Monoclinic CuSnS3 from first principles

CuSnS3 was built from CuGeS3 (P21/m) by replacing Ge by Sn.

r2SCAN+rVV10: meta-GGA DFT (VASP), gave the structure
rev-vdW-DF2: plane-wave DFT (VASP), relaxed for itself

Computing times, on virtual CPUs of a shared Intel Xeon server
Method | k-points | One run
r2SCAN+rVV10 (VASP) | 5×9×3 | not given
rev-vdW-DF2 (VASP) | 5×9×3 | not given
MS0 (VASP) | 5×9×3 | not given
PBEsol+DMFT (w2dynamics) | 10×6×4 | 18 min on 8 CPUs
One run is the wall time to compute the 10-atom cell from scratch, at fixed geometry with those k-points, plus any analysis of its bands, orbitals and charges, which differs between methods. DMFT's k-points and times are for primitive cells, which can have fewer atoms, and one run covers its bands and all the iterations of its loop.

The formation energy's elemental references include the S8 molecule. The density of states is a broadened average over interpolated bands, and can be 20% or more from the value at the Fermi level itself.

The crystal is monoclinic (P21/m). Its primitive cell in POSCAR format:
CuSnS3
1.0
6.7928 0 -0.0902
0 3.5706 0
-1.5846 0 9.2262
S Cu Sn
6 2 2
Direct
0.0452 0.75 0.8472
0.9548 0.25 0.1528
0.6173 0.75 0.8603
0.3827 0.25 0.1397
0.7432 0.75 0.4783
0.2568 0.25 0.5217
0.1733 0.75 0.1554
0.8267 0.25 0.8446
0.2998 0.75 0.6941
0.7002 0.25 0.3059

Property | r2SCAN+rVV10 | rev-vdW-DF2
Formation energy (eV/atom) | −0.341 | −0.298
Volume per atom (Å³) | 22.33 | 22.45
Density of states at E_F (states/eV per atom) | 0.31 | 0.34

It has no band gap in r2SCAN+rVV10, and the states at the Fermi level are mainly S p and Cu d. The hybrid HSE06 in the program VASP has no result, as it failed a test of convergence. Dynamical mean-field theory (PBEsol+DMFT in w2dynamics; U = 9.4 eV and J = 0.98 eV on Cu d; a static U of 3 eV on S p) describes the paramagnet at 600 K. Such results depend on U and J, and some true Mott insulators stay metals. The paramagnet is a Fermi liquid. It has a mass enhancement of 1.0 and no large unscreened d moment.